Zr2WGe6 (C222)

This crystal was modelled from Zr2MoGe6 (C222) by replacing Mo by W.

How was it computed?
The geometry is from r2SCAN (our DFT code, 500 eV cutoff) under symmetry constraints. Values from the hybrid HSE06 (our DFT code) and PBEsol (our DFT code) follow a separate relaxation.

Computing times, on virtual CPUs of a shared AMD EPYC server
Method | k-points | One run
r2SCAN (our DFT code) | 8×8×5 | 94 s on 1 CPU
PBEsol (our DFT code) | 8×8×5 | 64 s on 1 CPU
r2SCAN+SOC (our DFT code) | 8×8×5 | 2.6 min on 2 CPUs
TM (VASP) | 8×8×5 | not given
HSE06 (our DFT code) | 8×8×5 | 2 min on 8 CPUs
HSEsol (our DFT code) | 8×8×5 | 74 s on 8 CPUs
One run is the wall time to compute the 9-atom cell from scratch, at fixed geometry with those k-points, plus any analysis of its bands, orbitals and charges, which differs between methods.

HSE06 tends to make a metal's bands too wide and its moments too large, so a GGA is often nearer to measurement. The density of states is a broadened average over interpolated bands, and can be 20% or more from the value at the Fermi level itself.

What does the calculation predict?
Property | Method and value
Formation energy (eV/atom) | r2SCAN gives −0.297, HSE06 gives −0.352, PBEsol gives −0.429
Volume per atom (Å³) | r2SCAN gives 16.94, HSE06 gives 16.77, PBEsol gives 16.59
Bulk modulus (GPa) | r2SCAN gives 139, PBEsol gives 143
Density of states at E_F (states/eV per atom) | r2SCAN gives 0.25, HSE06 gives 0.20, PBEsol gives 0.27
Shear modulus (GPa) | r2SCAN gives 104, PBEsol gives 106
Debye temperature from elasticity (K) | r2SCAN gives 442, PBEsol gives 443

It has no band gap in r2SCAN, and the states at the Fermi level are mainly Zr d and W d. It has none in HSE06 or HSEsol either. Local-orbital BLYP in the program SIESTA disagrees on the formation energy, giving −0.082 eV/atom.

What is known of its stability?
At 0 K, PBEsol finds no imaginary vibration at the zone centre.

Where are the atoms?
The crystal is orthorhombic (C222). Its primitive cell in fractional coordinates:
a, b, c = 5.065, 5.065, 6.887 Å; α, β, γ = 90°, 90°, 120.36°
Ge 0.6676 0.3324 0
Ge 0.3324 0.6676 0
Ge 0.8221 0.6624 0.3237
Ge 0.1779 0.3376 0.3237
Ge 0.6624 0.8221 0.6763
Ge 0.3376 0.1779 0.6763
Zr 0 0.5 0.6651
Zr 0.5 0 0.3349
W 0 0 0